Relaxed structures: Cr3Rh

In Cr3Rh, one Cr atom in 24 was replaced by Mn, Fe or Mo. All runs used one cell of 32 atoms, in which the atoms and the lattice relaxed.

Cr3Rh (Pm-3n), relaxed in PBEsol:
{"group": "Pm-3n", "cell": {"a": 4.573}, "sites": [["Cr", "6d", 0, 0.25, 0.5], ["Rh", "2a", 0, 0, 0]]}

Mn substituting for Cr in Cr3Rh (Pm-3n), 1 in 24, spin-polarized, relaxed in PBEsol (doubtful):
{"group": "I-4m2", "cell": {"a": 9.15, "c": 9.157}, "sites": [["Cr", "2a", 0, 0, 0], ["Cr", "2b", 0, 0, 0.5], ["Cr", "2c", 0, 0.5, 0.25], ["Cr", "4e", 0, 0, 0.2498], ["Cr", "4f", 0, 0.5, 0.0017], ["Cr", "16j", 0.1249, 0.2505, 0.1247], ["Cr", "16j", 0.1251, 0.2506, 0.6252], ["Mn", "2d", 0, 0.5, 0.75], ["Rh", "8i", 0, 0.2491, 0.3747], ["Rh", "8i", 0, 0.2503, 0.8741]]}

Fe substituting for Cr in Cr3Rh (Pm-3n), 1 in 24, spin-polarized, relaxed in PBEsol (doubtful):
{"group": "I-4m2", "cell": {"a": 9.141, "c": 9.153}, "sites": [["Cr", "2a", 0, 0, 0], ["Cr", "2b", 0, 0, 0.5], ["Cr", "2c", 0, 0.5, 0.25], ["Cr", "4e", 0, 0, 0.2494], ["Cr", "4f", 0, 0.5, 0.0034], ["Cr", "16j", 0.1249, 0.2536, 0.6258], ["Cr", "16j", 0.125, 0.2526, 0.1249], ["Fe", "2d", 0, 0.5, 0.75], ["Rh", "8i", 0, 0.2465, 0.3748], ["Rh", "8i", 0, 0.2486, 0.8741]]}

Fe substituting for Cr in Cr3Rh (Pm-3n), 1 in 24, spin-polarized, relaxed in r2SCAN (doubtful):
{"group": "I-4m2", "cell": {"a": 9.565, "c": 9.364}, "sites": [["Cr", "2a", 0, 0, 0], ["Cr", "2b", 0, 0, 0.5], ["Cr", "2c", 0, 0.5, 0.25], ["Cr", "4e", 0, 0, 0.2507], ["Cr", "4f", 0, 0.5, 0.0021], ["Cr", "16j", 0.1314, 0.25, 0.6258], ["Cr", "16j", 0.132, 0.2498, 0.1259], ["Fe", "2d", 0, 0.5, 0.75], ["Rh", "8i", 0, 0.2472, 0.3772], ["Rh", "8i", 0, 0.2551, 0.8756]]}
